La2RhGe (Amm2)

The starting structure is a calculated one from the Open Quantum Materials Database.

Our DFT code relaxed the cell in PBEsol, with our DFT code's soft PAW datasets, plane waves to 420 eV, Gaussian smearing of 0.1 eV. A copy was also relaxed with the hybrid HSE06 (our DFT code).

Computing times, on virtual CPUs of a shared AMD EPYC server
Method | k-points | One run
PBEsol (our DFT code) | 9×9×9 | 38 s on 1 CPU
r2SCAN (our DFT code) | 9×9×9 | 78 s on 1 CPU
rMS-RPBEl (VASP) | 9×9×9 | not given
HSE06 (our DFT code) | 7×7×7 | 55 s on 4 CPUs
HISS (our DFT code) | 7×7×7 | 51 s on 4 CPUs
PBEsol+DMFT (w2dynamics) | 8×8×8 | not given
One run is the wall time to compute the 4-atom cell from scratch, at fixed geometry with those k-points, plus any analysis of its bands, orbitals and charges, which differs between methods. DMFT's k-points and times are for primitive cells, which can have fewer atoms, and one run covers its bands and all the iterations of its loop.

The plasma energy is the unscreened one, from the bands' slopes on the Fermi surface, which was sampled on a fine grid of its own, and not on the k-mesh. It is not the plasmon's energy, which is shifted by transitions between bands. Among metals that have been measured, Drude fits to optical data mostly come within 10% of such values for simple and noble metals. They are up to about 40% lower for transition metals and their compounds, and lower still for strongly correlated ones. The mean over directions is a root mean square. The product ρλ of resistivity and mean free path follows from the Fermi surface alone, which was sampled on a fine grid of its own, and not on the k-mesh. It assumes one mean free path λ for all electrons, and gives neither ρ nor λ by itself. The smaller it is, the less resistivity a thin film's or wire's surfaces add. As a guide to real films it is rough: among metals that have been measured, fits to resistivity against thickness match it for some, and are larger for most, at times tenfold. The mean over directions is a harmonic one. HSE06 tends to make a metal's bands too wide and its moments too large, so a GGA is often nearer to measurement.

The crystal is orthorhombic (Amm2). Its primitive cell in extended XYZ format, in Å:
4
Lattice="4.2255 0 0 0 2.1723 5.3008 0 -2.1723 5.3008" pbc="T T T"
Ge 2.113 0 4.511
Rh 0 0 2.95
La 0 0 0.062
La 2.113 0 7.635

At 0 K, PBEsol finds no imaginary vibration in a supercell of 108 atoms, though r2SCAN in our DFT code finds an imaginary vibration in a supercell of 108 atoms, which may only come from too few k-points.

Formation energy (eV/atom): PBEsol gives −0.770, HSE06 gives −0.915
Volume per atom (Å³): PBEsol gives 24.33, HSE06 gives 25.30
Drude plasma energy (mean over directions), in eV: PBEsol gives 3.15
Resistivity times mean free path, ρλ (mean over directions), in 10⁻¹⁶ Ω m²: PBEsol gives 15.4

It has no band gap in PBEsol. It has none in HSE06 or HISS either. Dynamical mean-field theory (PBEsol+DMFT in w2dynamics; U = 4.5 eV and J = 0.67 eV on Rh d; no 4f states) describes the paramagnet at 600 K. Such results depend on U and J. The paramagnet is a Fermi liquid. It has a mass enhancement of 1.0 and no large unscreened d moment.